Relaxed structures: AsSeS

One point defect at a time was put into AsSeS: As vacancy (site 2 of 2); Se vacancy (site 2 of 2). The perfect cell has 36 atoms. Its lattice was held, and the atoms relaxed.

AsSeS (P1), relaxed in r2SCAN+D3(BJ):
36
Lattice="8.2461 0 -6.3371 1.6776 -7.5973 -6.4335 -4.8908 7.5973 -6.53" pbc="T T T"
Se 4.711 -0.571 -15.364
As 2.43 0.158 -14.851
Se 5.706 1.137 -14.128
As 1.972 4.023 -13.631
S 4.152 -3.199 -13.089
S 4.152 4.398 -13.089
S 2.558 0.603 -12.646
S 9.127 -6.994 -12.55
As -1.831 0.226 -12.199
As 4.737 0.226 -12.103
Se 1.005 -2.662 -11.605
Se 1.005 4.935 -11.605
Se 7.574 -2.662 -11.509
As -2.289 3.955 -10.98
As 4.28 -3.642 -10.884
As 4.28 3.955 -10.884
S -1.28 1.934 -10.82
S 5.288 -5.663 -10.724
S 5.288 1.934 -10.724
Se 2 -4.371 -10.37
Se 2 3.226 -10.37
Se 8.568 -4.371 -10.274
Se 3.033 -0.571 -8.931
S -0.254 -1.864 -8.577
S -0.254 5.733 -8.577
S 6.314 -1.864 -8.481
As 0.753 0.158 -8.417
As 7.321 0.158 -8.321
Se 4.028 -6.46 -7.695
Se 4.028 1.137 -7.695
As 0.294 -3.574 -7.197
As 0.294 4.023 -7.197
S 2.474 -3.199 -6.655
S 0.881 0.603 -6.213
As 3.06 0.226 -5.669
Se 1.356 -0.571 -2.497

AsSeS (P1), relaxed in rVV10:
36
Lattice="8.0014 0 -6.0181 1.4422 -7.6265 -6.3512 -5.117 7.6265 -6.6844" pbc="T T T"
Se 4.063 -0.598 -15.368
As 1.731 0.167 -14.752
Se 5.12 1.1 -14.05
As 1.635 4 -13.451
S 3.831 -3.081 -12.893
S 3.831 4.545 -12.892
S 1.938 0.734 -12.513
As -2.425 0.186 -12.287
S 8.497 -6.893 -12.18
As 4.134 0.186 -11.954
Se 0.649 -2.713 -11.355
Se 0.649 4.913 -11.355
Se 7.208 -2.713 -11.022
S -1.513 1.909 -11.015
As -2.522 3.98 -10.986
S 5.047 -5.718 -10.681
As 4.037 -3.646 -10.653
S 5.047 1.909 -10.681
As 4.037 3.98 -10.653
Se 1.705 -4.412 -10.037
Se 1.705 3.215 -10.037
Se 8.265 -4.412 -9.704
Se 2.621 -0.598 -9.017
S -0.72 -1.904 -8.372
As 0.289 0.167 -8.401
S -0.72 5.722 -8.372
As 6.848 0.167 -8.068
S 5.839 -1.904 -8.039
Se 3.678 -6.527 -7.698
Se 3.678 1.1 -7.698
As 0.192 -3.627 -7.099
As 0.192 4 -7.099
S 2.389 -3.081 -6.541
S 0.496 0.734 -6.162
As 2.692 0.186 -5.603
Se 1.179 -0.598 -2.666

AsSeS (P1), relaxed in r2SCAN+D4:
36
Lattice="8.2842 0 -6.3805 1.6938 -7.6426 -6.4667 -4.8967 7.6426 -6.5529" pbc="T T T"
Se 4.749 -0.572 -15.426
As 2.465 0.149 -14.919
Se 5.743 1.142 -14.2
As 2.002 4.057 -13.695
S 4.183 -3.217 -13.15
S 4.183 4.426 -13.15
S 2.592 0.605 -12.717
S 9.183 -7.038 -12.631
As -1.817 0.236 -12.259
As 4.773 0.236 -12.173
Se 1.033 -2.679 -11.667
Se 1.033 4.964 -11.667
Se 7.623 -2.679 -11.581
As -2.281 3.97 -11.034
As 4.31 -3.672 -10.948
S -1.282 1.943 -10.87
As 4.31 3.97 -10.948
S 5.309 -5.699 -10.784
S 5.309 1.943 -10.784
Se 2.025 -4.393 -10.44
Se 8.616 -4.393 -10.354
Se 2.025 3.25 -10.44
Se 3.055 -0.572 -8.96
S -0.228 -1.878 -8.614
S -0.228 5.765 -8.614
S 6.362 -1.878 -8.528
As 0.771 0.149 -8.452
As 7.362 0.149 -8.366
Se 4.049 -6.5 -7.733
Se 4.049 1.142 -7.733
As 0.308 -3.585 -7.228
As 0.308 4.057 -7.228
S 2.49 -3.217 -6.683
S 0.898 0.605 -6.25
As 3.08 0.236 -5.706
Se 1.362 -0.572 -2.493

A neutral As vacancy (site 2 of 2) in AsSeS (P1), 36-atom cell, relaxed in r2SCAN+D3(BJ):
35
Lattice="8.2461 0 -6.3371 1.6776 -7.5973 -6.4335 -4.8908 7.5973 -6.53" pbc="T T T"
Se 4.722 -0.317 -15.549
As 2.573 0.432 -14.659
Se -1.115 1.354 -13.591
As 1.632 3.909 -13.504
S 3.888 3.76 -13.338
S 4.234 -3.147 -13.197
S 2.945 0.382 -12.434
As 5.178 0.233 -12.16
Se 0.941 -2.621 -11.936
Se 7.657 -2.917 -11.672
S -0.934 1.891 -11.464
Se 1.186 5.265 -11.517
As 4.33 3.873 -11.094
As 4.227 -3.447 -10.965
As -2.172 3.764 -11.034
Se 8.711 -4.791 -10.753
S 5.561 1.952 -10.771
S 4.982 -5.58 -10.635
Se 1.966 -4.191 -10.563
Se 2.257 3.275 -10.075
Se 3.107 -0.491 -8.875
S -0.137 -1.864 -8.67
S 6.508 -2.15 -8.594
As 0.758 0.195 -8.606
S -0.247 6.125 -8.598
Se -2.299 1.201 -7.95
Se 3.869 1.482 -7.889
As 7.272 -0.189 -7.73
As 0.396 4.214 -7.5
As 0.598 -3.545 -7.318
Se -3.671 6.765 -7.122
S 2.664 -2.877 -6.544
S 0.704 0.867 -6.422
S 5.877 -0.223 -5.99
As 2.877 0.525 -5.83

A neutral As vacancy (site 2 of 2) in AsSeS (P1), 36-atom cell, relaxed in rVV10:
35
Lattice="8.0014 0 -6.0181 1.4422 -7.6265 -6.3512 -5.117 7.6265 -6.6844" pbc="T T T"
Se 4.131 -0.207 -15.56
As 1.873 0.43 -14.603
As 1.171 3.99 -13.532
S 3.471 3.881 -13.317
S 3.916 -3.122 -12.953
S 2.273 0.585 -12.348
As 4.517 0.203 -11.964
Se 0.588 -2.588 -11.619
S -1.278 1.884 -11.515
Se 0.665 5.186 -11.363
Se 7.201 -2.867 -11.234
As -2.573 3.777 -11.048
As 3.906 3.959 -10.988
As 3.945 -3.545 -10.679
S 5.18 2.023 -10.712
S 4.597 -5.76 -10.393
Se 8.22 -4.833 -10.297
Se 1.612 -4.276 -10.276
Se 1.83 3.199 -9.928
Se 2.837 -0.606 -8.879
S -0.568 -1.902 -8.558
As 0.422 0.169 -8.592
S -0.598 6.009 -8.475
S 6.141 -1.911 -8.322
Se -2.583 1.166 -8.086
Se 3.655 1.382 -7.824
Se -3.809 6.807 -7.386
As 7.031 -0.018 -7.312
As 0.25 4.153 -7.303
As 0.35 -3.601 -7.249
Se 3.629 -6.183 -7.028
S 2.475 -2.9 -6.466
S 0.41 0.853 -6.352
As 2.624 0.389 -5.746
S 5.682 -0.183 -5.476

A neutral As vacancy (site 2 of 2) in AsSeS (P1), 36-atom cell, relaxed in r2SCAN+D4:
35
Lattice="8.2842 0 -6.3805 1.6938 -7.6426 -6.4667 -4.8967 7.6426 -6.5529" pbc="T T T"
Se 4.764 -0.331 -15.61
As 2.609 0.42 -14.742
Se -1.116 1.361 -13.647
As 1.68 3.926 -13.552
S 3.938 3.807 -13.376
S 4.259 -3.163 -13.262
S 2.972 0.404 -12.514
As 5.207 0.245 -12.241
Se 0.968 -2.636 -11.997
Se 7.702 -2.941 -11.751
Se 1.209 5.285 -11.572
S -0.93 1.917 -11.525
As -2.171 3.788 -11.099
As 4.375 3.883 -11.132
As 4.256 -3.476 -11.032
Se 8.76 -4.821 -10.849
S 5.591 1.948 -10.832
S 5.013 -5.611 -10.71
Se 1.991 -4.212 -10.629
Se 2.288 3.301 -10.131
Se 3.125 -0.481 -8.916
S -0.111 -1.862 -8.712
S 6.561 -2.186 -8.627
As 0.776 0.201 -8.645
S -0.225 6.154 -8.638
Se -2.309 1.215 -7.987
Se 3.897 1.485 -7.927
As 7.304 -0.215 -7.764
As 0.405 4.246 -7.53
As 0.61 -3.548 -7.359
Se -3.676 6.812 -7.122
S 2.676 -2.89 -6.583
S 0.725 0.879 -6.465
S 5.906 -0.249 -6.028
As 2.897 0.536 -5.87

A neutral Se vacancy (site 2 of 2) in AsSeS (P1), 36-atom cell, relaxed in r2SCAN+D3(BJ):
35
Lattice="8.2461 0 -6.3371 1.6776 -7.5973 -6.4335 -4.8908 7.5973 -6.53" pbc="T T T"
As 2.38 0.384 -14.699
Se 4.783 0.409 -14.443
As 2.068 3.913 -13.702
S 4.196 -3.257 -13.185
S 4.218 4.337 -13.106
S 9.198 -7.05 -12.48
S 2.116 0.713 -12.477
As -1.731 0.26 -12.233
As 4.254 0.027 -12.097
Se 1.067 4.772 -11.673
Se 1.072 -2.653 -11.64
Se 7.592 -2.662 -11.493
As 4.322 -3.679 -10.975
S 5.295 1.696 -10.952
As -2.25 3.946 -10.973
As 4.437 3.788 -10.938
S 5.319 -5.712 -10.839
S -1.329 1.885 -10.732
Se 2.043 -4.405 -10.447
Se 2.134 3.259 -10.264
Se 8.602 -4.337 -10.223
Se 2.971 -0.628 -9.022
S -0.082 5.853 -8.631
S -0.321 -1.938 -8.548
As 0.684 0.084 -8.486
S 6.313 -1.886 -8.423
As 7.355 0.11 -8.261
Se 4.027 -6.38 -7.767
Se 4.011 1.08 -7.828
As 0.312 4.093 -7.29
As 0.282 -3.627 -7.163
S 2.478 -3.252 -6.655
S 0.861 0.657 -6.325
As 3.037 0.207 -5.788
Se 1.401 -0.591 -2.462

A neutral Se vacancy (site 2 of 2) in AsSeS (P1), 36-atom cell, relaxed in rVV10:
35
Lattice="8.0014 0 -6.0181 1.4422 -7.6265 -6.3512 -5.117 7.6265 -6.6844" pbc="T T T"
As 1.804 0.368 -14.638
Se 4.288 0.419 -14.517
As 1.685 3.941 -13.478
S 3.835 -3.21 -12.982
S 3.876 4.507 -12.903
S 1.674 0.736 -12.358
As -2.335 0.182 -12.293
S 8.564 -6.934 -12.119
As 3.865 0.022 -12.071
Se 0.674 -2.679 -11.371
Se 0.693 4.85 -11.404
Se 7.198 -2.753 -11.021
As -2.521 3.966 -11.01
S 5.039 1.692 -10.935
S -1.549 1.877 -10.931
S 5.035 -5.766 -10.738
As 4.017 -3.693 -10.726
As 4.143 3.808 -10.721
Se 1.676 -4.457 -10.121
Se 1.77 3.239 -10.004
Se 8.283 -4.436 -9.689
Se 2.504 -0.617 -9.091
S -0.493 5.818 -8.495
As 0.184 0.132 -8.411
S -0.833 -1.925 -8.321
S 5.854 -1.927 -8.018
As 6.879 0.13 -8.015
Se 3.657 1.037 -7.806
Se 3.715 -6.52 -7.715
As 0.152 4.059 -7.172
As 0.144 -3.67 -7.102
S 2.359 -3.147 -6.579
S 0.482 0.773 -6.224
As 2.677 0.169 -5.685
Se 1.211 -0.619 -2.64

A neutral Se vacancy (site 2 of 2) in AsSeS (P1), 36-atom cell, relaxed in r2SCAN+D4:
35
Lattice="8.2842 0 -6.3805 1.6938 -7.6426 -6.4667 -4.8967 7.6426 -6.5529" pbc="T T T"
As 2.415 0.389 -14.76
Se 4.817 0.422 -14.492
As 2.094 3.943 -13.762
S 4.235 -3.264 -13.247
S 4.246 4.363 -13.167
S 9.256 -7.094 -12.566
S 2.138 0.72 -12.539
As -1.714 0.266 -12.299
As 4.278 0.04 -12.15
Se 1.103 -2.664 -11.707
Se 1.093 4.803 -11.734
Se 7.647 -2.681 -11.559
As 4.354 -3.711 -11.042
S 5.31 1.712 -11
As 4.465 3.81 -11.001
As -2.237 3.953 -11.02
S 5.337 -5.753 -10.907
S -1.325 1.886 -10.787
Se 2.07 -4.43 -10.53
Se 8.653 -4.364 -10.297
Se 2.16 3.288 -10.328
Se 2.994 -0.634 -9.056
S -0.049 5.9 -8.669
S -0.286 -1.971 -8.588
S 6.362 -1.904 -8.473
As 0.7 0.063 -8.533
As 7.396 0.098 -8.31
Se 4.028 1.078 -7.863
Se 4.047 -6.417 -7.811
As 0.334 4.139 -7.325
As 0.3 -3.648 -7.183
S 2.497 -3.274 -6.675
S 0.868 0.665 -6.38
As 3.042 0.212 -5.827
Se 1.409 -0.592 -2.462
